Crystal record: Ta4Ru2C3N3 (P-62m)

This crystal was built from Ta2NbN3 (P-62m; itself made from TaN by substitution) by making a 1 + 1 superlattice of N and C (0001) planes, then replacing Nb by Ru.

The geometry is from PBEsol (Quantum ESPRESSO, 50 Ry cutoff) under symmetry constraints. Values from the machine-learned potential SevenNet-l3i5 and PBE+rVV10L (VASP) follow a separate relaxation.

Computing times, on virtual CPUs of a shared server
Method | k-points | One run
PBEsol (Quantum ESPRESSO) | 8×8×6 | 1.7 min on 8 CPUs
PBE+rVV10L (VASP) | 8×8×6 | not given
r2SCAN (VASP) | 8×8×6 | not given
SevenNet-l3i5 | n/a | 1.3 s on 1 CPU
One run is the wall time to compute the 12-atom cell from scratch, at fixed geometry with those k-points, plus any analysis of its bands, orbitals and charges, which differs between methods.

The density of states is a broadened average over interpolated bands, and can be 20% or more from the value at the Fermi level itself. The orbitals' densities at the program's own Fermi level add up to more than the PBEsol density of states. Two such values in three are over 10% too low, and some by half. The formation energy's elemental references include diamond-cubic C.

data_Ta4Ru2C3N3
_symmetry_space_group_name_H-M 'P-62m'
_symmetry_Int_Tables_number 189
_cell_length_a 5.063
_cell_length_b 5.063
_cell_length_c 5.674
_cell_angle_alpha 90
_cell_angle_beta 90
_cell_angle_gamma 120
loop_
_atom_site_label
_atom_site_fract_x
_atom_site_fract_y
_atom_site_fract_z
C1 0 0.3381 0
N1 0 0.3519 0.5
Ru1 0 0 0.2481
Ta1 0.3333 0.6667 0.2493

Formation energy (eV/atom): PBEsol gives −0.491, SevenNet-l3i5 gives −0.408, PBE+rVV10L gives −0.435
Volume per atom (Å³): PBEsol gives 10.50, SevenNet-l3i5 gives 11.03, PBE+rVV10L gives 10.77
Bulk modulus (GPa): SevenNet-l3i5 gives 175
Density of states within 0.4 eV of E_F (states/eV per atom): PBEsol gives 0.55, PBE+rVV10L gives 0.56

It has no band gap in PBEsol, and the states at the Fermi level are mainly Ru d and Ta d.

At 0 K, SevenNet-l3i5 finds it unstable, with imaginary vibration in a supercell of 48 atoms (down to 54i cm⁻¹).